Relaxed structures: Pt3AgCu8

Films of Pt3AgCu8 with (001) faces were cut to different thicknesses. Each has the bulk's composition, and bare surfaces. Indices refer to the conventional cell of the ordered crystal (C2/m). On the cubic axes of the simpler crystal in which Cu and Ag aren't told apart, (001) is of the type {111}. The in-plane lattice was held at the bulk's, and all atoms relaxed.

Pt3AgCu8 (C2/m), relaxed in PBEsol:
{"group": "C2/m", "cell": {"a": 8.953, "b": 5.342, "c": 6.415, "beta": 92.72}, "sites": [["Ag", "2d", 0, 0.5, 0.5], ["Cu", "4f", 0.25, 0.25, 0.5], ["Cu", "4i", 0.1703, 0, 0.1727], ["Cu", "8j", 0.0792, 0.2445, 0.8401], ["Pt", "2c", 0, 0, 0.5], ["Pt", "4i", 0.1733, 0.5, 0.1597]]}

Pt3AgCu8 (C2/m), relaxed in r2SCAN+rVV10:
{"group": "C2/m", "cell": {"a": 8.951, "b": 5.355, "c": 6.421, "beta": 92.98}, "sites": [["Ag", "2d", 0, 0.5, 0.5], ["Cu", "4f", 0.25, 0.25, 0.5], ["Cu", "4i", 0.1707, 0, 0.1732], ["Cu", "8j", 0.0788, 0.244, 0.8406], ["Pt", "2c", 0, 0, 0.5], ["Pt", "4i", 0.1737, 0.5, 0.1594]]}

The (001) surface of Pt3AgCu8 (C2/m), 6.4 Å film, relaxed in r2SCAN (doubtful: the cells may differ in a second way, such as a distortion that only some of them made, so their differences needn't come from the stated change):
12
Lattice="5.2382 0.0054 0 -2.4828 4.6124 0 0 0 17.3618" pbc="T T F"
Cu 1.314 0.791 6.491
Pt 0.028 3.114 6.543
Cu 2.683 3.086 6.491
Cu 3.92 0.792 6.606
Cu -1.11 2.228 8.681
Ag 1.509 2.23 8.681
Pt -2.351 4.534 8.681
Cu 0.268 4.537 8.681
Pt 2.99 1.347 10.819
Cu -0.902 3.669 10.756
Cu 0.335 1.375 10.871
Cu 1.704 3.67 10.871

The (001) surface of Pt3AgCu8 (C2/m), 6.4 Å film, relaxed in PBEsol (doubtful: the cells may differ in a second way, such as a distortion that only some of them made, so their differences needn't come from the stated change):
12
Lattice="5.2127 0 0 -2.4755 4.5874 0 0 0 17.3618" pbc="T T F"
Cu 1.322 0.776 6.503
Cu 2.682 3.056 6.503
Cu 3.914 0.775 6.611
Pt 0.04 3.086 6.553
Cu -1.107 2.216 8.681
Ag 1.499 2.216 8.681
Pt -2.345 4.509 8.681
Cu 0.262 4.509 8.681
Pt 2.959 1.345 10.809
Cu -0.915 3.657 10.75
Cu 0.317 1.376 10.859
Cu 1.677 3.655 10.859

The (001) surface of Pt3AgCu8 (C2/m), 6.4 Å film, relaxed in r2SCAN+rVV10 (doubtful: the cells may differ in a second way, such as a distortion that only some of them made, so their differences needn't come from the stated change):
12
Lattice="5.2151 0.0061 0 -2.4713 4.5924 0 0 0 17.3618" pbc="T T F"
Cu 1.305 0.791 6.493
Pt 0.026 3.102 6.548
Cu 2.668 3.074 6.493
Cu 3.9 0.791 6.61
Cu -1.105 2.218 8.681
Ag 1.503 2.221 8.681
Pt -2.34 4.514 8.681
Cu 0.267 4.517 8.681
Pt 2.98 1.34 10.814
Cu -0.895 3.652 10.752
Cu 0.338 1.368 10.869
Cu 1.7 3.652 10.869

The (001) surface of Pt3AgCu8 (C2/m), 12.8 Å film, relaxed in r2SCAN (doubtful: the cells may differ in a second way, such as a distortion that only some of them made, so their differences needn't come from the stated change):
24
Lattice="5.2382 0.0054 0 -2.4828 4.6124 0 0 0 23.7698" pbc="T T F"
Cu 1.025 0.974 6.368
Cu 2.386 3.253 6.368
Pt -0.255 3.283 6.633
Cu 3.667 0.943 6.654
Ag 1.544 2.21 8.608
Pt -2.279 4.491 8.578
Cu -1.078 2.171 8.782
Cu 0.333 4.535 8.782
Cu 0.273 1.331 10.812
Cu -0.965 3.706 10.79
Cu 1.714 3.746 10.812
Pt 2.904 1.398 10.922
Pt 0.377 2.906 12.847
Cu 1.567 0.558 12.958
Cu 4.246 0.598 12.98
Cu 3.008 2.973 12.958
Cu -0.88 2.128 14.988
Cu 0.465 4.381 14.988
Ag 1.737 2.095 15.162
Pt -2.161 4.42 15.192
Pt 3.536 1.021 17.137
Cu -0.386 3.361 17.116
Cu 0.896 1.051 17.401
Cu 2.256 3.331 17.401

The (001) surface of Pt3AgCu8 (C2/m), 12.8 Å film, relaxed in PBEsol (doubtful: the cells may differ in a second way, such as a distortion that only some of them made, so their differences needn't come from the stated change):
24
Lattice="5.2127 0 0 -2.4755 4.5874 0 0 0 23.7698" pbc="T T F"
Cu 0.991 0.984 6.387
Cu 2.342 3.249 6.387
Cu 3.62 0.95 6.681
Pt -0.282 3.279 6.667
Ag 1.539 2.192 8.617
Pt -2.263 4.461 8.589
Cu -1.068 2.153 8.804
Cu 0.336 4.505 8.804
Cu 0.271 1.324 10.812
Cu -0.964 3.686 10.8
Cu 1.701 3.72 10.812
Pt 2.885 1.389 10.927
Pt 0.376 2.886 12.843
Cu 1.56 0.555 12.957
Cu 4.225 0.59 12.97
Cu 2.989 2.951 12.957
Cu -0.884 2.122 14.965
Cu 0.449 4.358 14.965
Ag 1.721 2.083 15.153
Pt -2.165 4.402 15.181
Pt 3.543 0.997 17.103
Cu -0.36 3.325 17.089
Cu 0.919 1.026 17.383
Cu 2.27 3.291 17.383

The (001) surface of Pt3AgCu8 (C2/m), 12.8 Å film, relaxed in r2SCAN+rVV10 (doubtful: the cells may differ in a second way, such as a distortion that only some of them made, so their differences needn't come from the stated change):
24
Lattice="5.2151 0.0061 0 -2.4713 4.5924 0 0 0 23.7698" pbc="T T F"
Cu 1.021 0.971 6.382
Cu 2.374 3.239 6.382
Cu 3.649 0.941 6.675
Pt -0.254 3.27 6.653
Ag 1.542 2.198 8.618
Pt -2.265 4.469 8.589
Cu -1.068 2.16 8.797
Cu 0.336 4.513 8.797
Cu 0.272 1.325 10.814
Cu -0.96 3.691 10.795
Cu 1.707 3.73 10.814
Pt 2.89 1.393 10.927
Pt 0.377 2.893 12.843
Cu 1.56 0.556 12.955
Cu 4.227 0.596 12.975
Cu 2.995 2.962 12.955
Cu -0.88 2.12 14.972
Cu 0.46 4.366 14.972
Ag 1.726 2.088 15.151
Pt -2.154 4.403 15.181
Pt 3.522 1.017 17.116
Cu -0.381 3.345 17.095
Cu 0.893 1.047 17.387
Cu 2.246 3.315 17.387

The (001) surface of Pt3AgCu8 (C2/m), 19.2 Å film, relaxed in r2SCAN (doubtful: the cells may differ in a second way, such as a distortion that only some of them made, so their differences needn't come from the stated change):
36
Lattice="5.2382 0.0054 0 -2.4828 4.6124 0 0 0 30.1777" pbc="T T F"
Cu 0.997 0.98 6.343
Cu 2.367 3.275 6.343
Cu 3.645 0.956 6.625
Pt -0.269 3.291 6.602
Ag 1.578 2.189 8.576
Pt -2.25 4.473 8.566
Cu -1.037 2.155 8.754
Cu 0.367 4.507 8.754
Cu 0.305 1.327 10.807
Cu -0.938 3.691 10.77
Cu 1.733 3.719 10.807
Pt 2.944 1.374 10.874
Cu 1.601 0.561 12.908
Pt 0.373 2.909 12.868
Cu 3.021 2.942 12.908
Cu 4.249 0.596 12.983
Cu -0.847 2.071 15.089
Ag 1.772 2.074 15.089
Pt -2.089 4.377 15.089
Cu 0.531 4.38 15.089
Cu -0.705 3.552 17.195
Cu 0.523 1.205 17.27
Pt 3.171 1.239 17.309
Cu 1.943 3.586 17.27
Pt 0.6 2.773 19.304
Cu 1.811 0.428 19.371
Cu 4.482 0.456 19.408
Cu 3.239 2.82 19.371
Cu -0.657 1.987 21.424
Cu 0.694 4.253 21.424
Ag 1.966 1.958 21.602
Pt -1.927 4.281 21.612
Pt 3.812 0.856 23.576
Cu -0.101 3.191 23.553
Cu 1.177 0.872 23.835
Cu 2.547 3.168 23.835

The (001) surface of Pt3AgCu8 (C2/m), 19.2 Å film, relaxed in PBEsol (doubtful: the cells may differ in a second way, such as a distortion that only some of them made, so their differences needn't come from the stated change):
36
Lattice="5.2127 0 0 -2.4755 4.5874 0 0 0 30.1777" pbc="T T F"
Cu 0.982 0.98 6.383
Cu 2.341 3.258 6.383
Cu 3.616 0.953 6.667
Pt -0.279 3.277 6.651
Ag 1.58 2.168 8.606
Pt -2.225 4.438 8.596
Cu -1.02 2.131 8.791
Cu 0.378 4.473 8.791
Cu 0.311 1.316 10.826
Cu -0.93 3.665 10.795
Cu 1.726 3.689 10.826
Pt 2.933 1.36 10.895
Cu 1.601 0.555 12.923
Pt 0.376 2.886 12.883
Cu 3.009 2.915 12.923
Cu 4.234 0.584 12.991
Cu -0.845 2.059 15.089
Ag 1.761 2.059 15.089
Pt -2.083 4.353 15.089
Cu 0.523 4.353 15.089
Cu -0.711 3.535 17.187
Cu 0.513 1.204 17.255
Pt 3.147 1.233 17.295
Cu 1.922 3.564 17.255
Pt 0.589 2.759 19.283
Cu 1.796 0.43 19.352
Cu 4.452 0.454 19.382
Cu 3.212 2.802 19.352
Cu -0.671 1.988 21.387
Cu 0.669 4.233 21.387
Ag 1.942 1.951 21.571
Pt -1.941 4.268 21.582
Pt 3.802 0.842 23.527
Cu -0.093 3.166 23.511
Cu 1.181 0.861 23.795
Cu 2.541 3.139 23.795

The (001) surface of Pt3AgCu8 (C2/m), 19.2 Å film, relaxed in r2SCAN+rVV10 (doubtful: the cells may differ in a second way, such as a distortion that only some of them made, so their differences needn't come from the stated change):
36
Lattice="5.2151 0.0061 0 -2.4713 4.5924 0 0 0 30.1777" pbc="T T F"
Cu 0.998 0.976 6.373
Cu 2.359 3.257 6.373
Pt -0.265 3.276 6.635
Cu 3.63 0.952 6.661
Ag 1.569 2.181 8.603
Pt -2.242 4.456 8.591
Cu -1.034 2.148 8.782
Cu 0.363 4.488 8.782
Cu 0.301 1.324 10.824
Cu -0.937 3.677 10.789
Cu 1.722 3.705 10.824
Pt 2.927 1.371 10.892
Cu 1.591 0.561 12.918
Pt 0.37 2.897 12.879
Cu 3.006 2.932 12.918
Cu 4.228 0.595 12.992
Cu -0.843 2.062 15.089
Ag 1.764 2.065 15.089
Pt -2.079 4.358 15.089
Cu 0.529 4.361 15.089
Cu -0.699 3.535 17.186
Cu 0.523 1.198 17.26
Pt 3.159 1.233 17.299
Cu 1.938 3.569 17.26
Pt 0.601 2.759 19.285
Cu 1.807 0.425 19.354
Cu 4.466 0.453 19.389
Cu 3.228 2.806 19.354
Cu -0.653 1.976 21.395
Cu 0.695 4.234 21.395
Ag 1.959 1.949 21.575
Pt -1.915 4.261 21.586
Pt 3.794 0.854 23.542
Cu -0.102 3.178 23.517
Cu 1.17 0.873 23.805
Cu 2.531 3.154 23.805
